Relaxed structures: CrFe5Al4

A uniaxial stress strained CrFe5Al4 along [001]. Positive strain is tensile. The atoms and the rest of the lattice relaxed, so that the only stress is the imposed one.

CrFe5Al4 (P4/mmm), +0.75% uniaxial strain along [001], spin-polarized, relaxed in PBEsol:
{"group": "P4/mmm", "cell": {"a": 2.804, "c": 14.365}, "sites": [["Al", "2g", 0, 0, 0.1997], ["Al", "2g", 0, 0, 0.3992], ["Cr", "1a", 0, 0, 0], ["Fe", "1d", 0.5, 0.5, 0.5], ["Fe", "2h", 0.5, 0.5, 0.0929], ["Fe", "2h", 0.5, 0.5, 0.2987]]}

CrFe5Al4 (P4/mmm), +1.5% uniaxial strain along [001], spin-polarized, relaxed in PBEsol:
{"group": "P4/mmm", "cell": {"a": 2.798, "c": 14.472}, "sites": [["Al", "2g", 0, 0, 0.1994], ["Al", "2g", 0, 0, 0.3991], ["Cr", "1a", 0, 0, 0], ["Fe", "1d", 0.5, 0.5, 0.5], ["Fe", "2h", 0.5, 0.5, 0.0927], ["Fe", "2h", 0.5, 0.5, 0.2987]]}

CrFe5Al4 (P4/mmm), +2.25% uniaxial strain along [001], spin-polarized, relaxed in PBEsol:
{"group": "P4/mmm", "cell": {"a": 2.791, "c": 14.579}, "sites": [["Al", "2g", 0, 0, 0.1991], ["Al", "2g", 0, 0, 0.3991], ["Cr", "1a", 0, 0, 0], ["Fe", "1d", 0.5, 0.5, 0.5], ["Fe", "2h", 0.5, 0.5, 0.0925], ["Fe", "2h", 0.5, 0.5, 0.2986]]}

CrFe5Al4 (P4/mmm), +2.25% uniaxial strain along [001], other dimensions held, spin-polarized, relaxed in PBEsol:
{"group": "P4/mmm", "cell": {"a": 2.811, "c": 14.579}, "sites": [["Al", "2g", 0, 0, 0.1991], ["Al", "2g", 0, 0, 0.399], ["Cr", "1a", 0, 0, 0], ["Fe", "1d", 0.5, 0.5, 0.5], ["Fe", "2h", 0.5, 0.5, 0.0922], ["Fe", "2h", 0.5, 0.5, 0.2985]]}
